Trigonal Ni2SeS from first principles

Ni2SeS was derived from NiS (R3m) by making a 1 + 1 superlattice of S and Se (0001) planes.

The geometry is from r2SCAN (VASP, 450 eV cutoff) under symmetry constraints. Values from PBEsol (VASP) and the machine-learned potential PET-OMat-S follow a separate relaxation.

Computing times, on virtual CPUs of a shared Intel Xeon server
Method | k-points | One run
r2SCAN (VASP) | 6×6×6 | not given
r2SCAN (GPAW) | 6×6×6 | 4.6 min on 8 CPUs
PBEsol (VASP) | 6×6×6 | not given
LAK (VASP) | 6×6×6 | not given
PET-OMat-S | n/a | under 1 s on 1 CPU
One run is the wall time to compute the 12-atom cell from scratch, at fixed geometry with those k-points, plus any analysis of its bands, orbitals and charges, which differs between methods.

The properties listed below are for a state with no moment on Ni. The formation energy's elemental references include the S8 molecule. The density of states is a broadened average over interpolated bands, and can be 20% or more from the value at the Fermi level itself.

The crystal is trigonal (R3m). Its primitive cell in POSCAR format:
Ni2SeS
1.0
4.8661 2.8094 2.1457
4.8661 -2.8094 -2.1457
0 5.6188 -2.1457
Se S Ni
3 3 6
Direct
0.2273 0.1092 0.1092
0.8908 0.1092 0.7727
0.8908 0.7727 0.1092
0.7282 0.6092 0.6092
0.3908 0.6092 0.2718
0.3908 0.2718 0.6092
0.5589 0.1857 0.1857
0.0807 0.6558 0.6558
0.8143 0.1857 0.4411
0.3442 0.6558 0.9193
0.8143 0.4411 0.1857
0.3442 0.9193 0.6558

At 0 K, PET-OMat-S finds no imaginary vibration at the zone centre.

Method | Formation energy (eV/atom) | Volume per atom (Å³) | Bulk modulus (GPa) | Density of states within 0.4 eV of E_F (states/eV per atom)
r2SCAN | −0.397 | 14.67 | n/a | 0.53
PBEsol | −0.401 | 14.23 | n/a | 0.54
PET-OMat-S | −0.311 | 14.91 | 110 | n/a

It has no band gap in r2SCAN, and the states at the Fermi level are mainly Ni d.